Trigonal CoCu5Sn6 from first principles

The starting structure is that of SnCu (P6_3/mmc), with 1/6 of the Cu replaced by Co in one ordered arrangement.

Method
We optimised the atoms and lattice with plane-wave PBE in VASP, keeping the symmetry. We then ran r2SCAN+rVV10 (VASP) on the result. For comparison we relaxed it with the machine-learned potential PET-OMat-S.

Computing times, on virtual CPUs of a shared server
Method | k-points | One run
PBE (VASP) | 9×9×2 | 2.7 min on 4 CPUs
r2SCAN+rVV10 (VASP) | 9×9×2 | 11 min on 4 CPUs
PET-OMat-S | n/a | under 1 s on 1 CPU
One run is the wall time to compute the 12-atom cell from scratch, at fixed geometry with those k-points, plus any analysis of its bands, orbitals and charges, which differs between methods.

The density of states is a broadened average over interpolated bands, and can be 20% or more from the value at the Fermi level itself. The properties listed below are for a state with no moment on Co. The k-mesh alone can make changes of about 3% in the density of states, so its trend here is hardly resolved.

Structure
{"space_group": "P-3m1 (No. 164)", "abc_angstrom": [4.135, 4.135, 15.317], "angles": [90, 90, 120], "sites": [["Co", "1b", 0, 0, 0.5], ["Cu", "2c", 0, 0, 0.3358], ["Cu", "2c", 0, 0, 0.168], ["Cu", "1a", 0, 0, 0], ["Sn", "2d", 0.6667, 0.3333, 0.2511], ["Sn", "2d", 0.3333, 0.6667, 0.0836], ["Sn", "2d", 0.3333, 0.6667, 0.4261]]}

Properties
Property | Method and value
Formation energy (eV/atom) | PBE gives −0.020, PET-OMat-S gives −0.019
Volume per atom (Å³) | PBE gives 18.90, PET-OMat-S gives 18.93
Bulk modulus (GPa) | PET-OMat-S gives 76
Density of states within 0.4 eV of E_F (states/eV per atom) | PBE gives 0.46, r2SCAN+rVV10 gives 0.42
Highest phonon at Γ (cm⁻¹) | PET-OMat-S gives 228

It has no band gap in PBE. Local-orbital PBEsol in the program SIESTA disagrees on the bulk modulus, giving 107 GPa.

Stability
At 0 K, local-orbital PBEsol in the program SIESTA finds no imaginary vibration at the zone centre.